Relaxed structures: Ag5CuSn2

Biaxial strain was applied to Ag5CuSn2 in the (010) plane. Positive strain is tensile. Indices refer to the conventional cell of the ordered crystal (Immm). The atoms and the rest of the lattice relaxed, so that the only stress is the imposed one.

Ag5CuSn2 (Immm), +0.8% biaxial strain in the (010) plane, relaxed in PBE:
{"group": "Immm", "cell": {"a": 3.642, "b": 4.29, "c": 20.704}, "sites": [["Ag", "2b", 0, 0.5, 0.5], ["Ag", "4i", 0, 0, 0.1085], ["Ag", "4i", 0, 0, 0.4033], ["Cu", "2d", 0, 0.5, 0], ["Sn", "4j", 0, 0.5, 0.213]]}

Ag5CuSn2 (Immm), +1.6% biaxial strain in the (010) plane, relaxed in PBE:
{"group": "Immm", "cell": {"a": 3.671, "b": 4.253, "c": 20.869}, "sites": [["Ag", "2c", 0, 0, 0.5], ["Ag", "4j", 0, 0.5, 0.1076], ["Ag", "4j", 0, 0.5, 0.4034], ["Cu", "2a", 0, 0, 0], ["Sn", "4i", 0, 0, 0.2126]]}

Ag5CuSn2 (Immm), +2.4% biaxial strain in the (010) plane, relaxed in PBE:
{"group": "Immm", "cell": {"a": 3.699, "b": 4.21, "c": 21.033}, "sites": [["Ag", "2b", 0, 0.5, 0.5], ["Ag", "4i", 0, 0, 0.1066], ["Ag", "4i", 0, 0, 0.4035], ["Cu", "2d", 0, 0.5, 0], ["Sn", "4j", 0, 0.5, 0.2117]]}

Ag5CuSn2 (Immm), +2.4% biaxial strain in the (010) plane, other dimensions held, relaxed in PBE:
{"group": "Immm", "cell": {"a": 3.699, "b": 4.327, "c": 21.033}, "sites": [["Ag", "2b", 0, 0.5, 0.5], ["Ag", "4i", 0, 0, 0.1065], ["Ag", "4i", 0, 0, 0.4043], ["Cu", "2d", 0, 0.5, 0], ["Sn", "4j", 0, 0.5, 0.2119]]}
